Orthorhombic TbNiCu5 from first principles

The starting structure is that of SmCu6 (Pnma), with Sm replaced by Tb, and the Cu on one of its sites replaced by Ni.

Method
VASP relaxed the atoms and the lattice in PBE, with PBE PAW potentials (Ni_pv, Cu, Tb_3), a 520 eV cutoff, Gaussian smearing of 0.1 eV and 3×5×3 k-points along the computed cell's own vectors. The spins are collinear and spin–orbit coupling is left out, so no moment has an orbital part. An atom's moment is the part within a sphere round it, so the atoms' moments needn't add up to the cell's.

Computing times, on virtual CPUs of a shared Intel Xeon server
Method | k-points | Work | Runs | Total CPU time
PBE (VASP) | 3×5×3 | 1 cell of 28 atoms, relaxed | 5 | 6.9 h
A total includes any relaxation, mostly from another method's geometry, and further runs for band edges, spin states, other properties or references, whose cells and meshes can differ.

The 4f electrons of Tb are frozen in the core, as in Tb³⁺, so no computed moment includes theirs. By Hund's rules the free ion has 9 μB, from spin and orbit together, and a crystal's field can lower that. The PBE formation energy is against the pure elements, each relaxed by the same method, and has no fitted corrections. In a test on known compounds, such values lay typically 0.05 eV per atom from measured enthalpies, and over 0.18 in one case of ten. It doesn't show whether the crystal is stable against other compounds.

Structure
The crystal is orthorhombic, Pnma (No. 62), with a = 8.026 Å, b = 4.981 Å, c = 10.006 Å. These and the sites are of the conventional cell, and the computed one has 28 atoms.

Element | Site | Position | Spin moment in PBE, without the 4f electrons of Tb (μB)
Ni | 4c | 0.3154, 1/4, 0.2539 | 0.00
Cu | 4c | 0.1457, 1/4, 0.8551 | 0.00
Cu | 4c | 0.0584, 1/4, 0.0942 | 0.00
Cu | 4c | 0.3996, 1/4, 0.0182 | 0.00
Cu | 8d | 0.0655, 0.5048, 0.3083 | 0.00
Tb | 4c | 0.2422, 3/4, 0.0656 | 0.00

Results
Net spin moment of the 28-atom cell, without the 4f electrons of Tb: PBE gives 0.00 μB
Formation energy: PBE gives −0.163 eV/atom
Volume: PBE gives 14.29 Å³ per atom

In PBE the state given has no atom with a moment of 0.1 μB or more, and no gap or one of under 0.1 eV. Its spins started with sizes of 1.5 μB on Ni. The crystal was first relaxed from a start with parallel spins, and two other patterns of signs were then tried at that geometry. Both ended with much the same moments as the first. An order that wasn't tried may lie lower. The relaxation kept the symmetry of the atoms and their starting spins. Any distortions of under 0.02 Å were then averaged out.